Trigonal TiAgGa2 from first principles

This crystal was modelled from TiAgAl2 (P3m1; itself made from Ti by substitution) by replacing Al by Ga.

We optimised the atoms and lattice with plane-wave r2SCAN, keeping the symmetry. For comparison we relaxed it with PBEsol.

Computing times, on virtual CPUs of a shared Intel Xeon (Granite Rapids) server
Method | k-points | One run
r2SCAN | 14×14×4 | 1.8 min on 1 CPU
PBEsol | 14×14×4 | 50 s on 1 CPU
One run is the wall time to compute the 4-atom cell from scratch, at fixed geometry with those k-points, plus any analysis of its bands, orbitals and charges, which differs between methods.

The plasma energy is the unscreened one, from the bands' slopes on the Fermi surface, which was sampled on a fine grid of its own, and not on the k-mesh. It is not the plasmon's energy, which is shifted by transitions between bands. Among metals that have been measured, Drude fits to optical data mostly come within 10% of such values for simple and noble metals. They are up to about 40% lower for transition metals and their compounds, and lower still for strongly correlated ones. The mean over directions is a root mean square, and can be far from the value in any one direction: here the values in the basal plane and along c differ by a factor of up to 1.5. The product ρλ of resistivity and mean free path follows from the Fermi surface alone, which was sampled on a fine grid of its own, and not on the k-mesh. It assumes one mean free path λ for all electrons, and gives neither ρ nor λ by itself. The smaller it is, the less resistivity a thin film's or wire's surfaces add. As a guide to real films it is rough: among metals that have been measured, fits to resistivity against thickness match it for some, and are larger for most, at times tenfold. The mean over directions is a harmonic one, and can be far from the value in any one direction: here the values in the basal plane and along c differ by a factor of up to 1.8.

The crystal is trigonal (P3m1). Its primitive cell in fractional coordinates:
a, b, c = 2.926, 2.926, 9.154 Å; α, β, γ = 90°, 90°, 120°
Ga 0.6667 0.3333 0.1281
Ga 0 0 0.8817
Ti 0 0 0.3664
Ag 0.6667 0.3333 0.6238

Property | r2SCAN | PBEsol
Formation energy (eV/atom) | 0.016 | −0.050
Volume per atom (Å³) | 16.97 | 16.55
Drude plasma energy (mean over directions), in eV | 3.49 | 3.64
Resistivity times mean free path, ρλ (mean over directions), in 10⁻¹⁶ Ω m² | 13.4 | 12.8

It has no band gap in r2SCAN.

At 0 K, PBEsol finds it unstable against strain.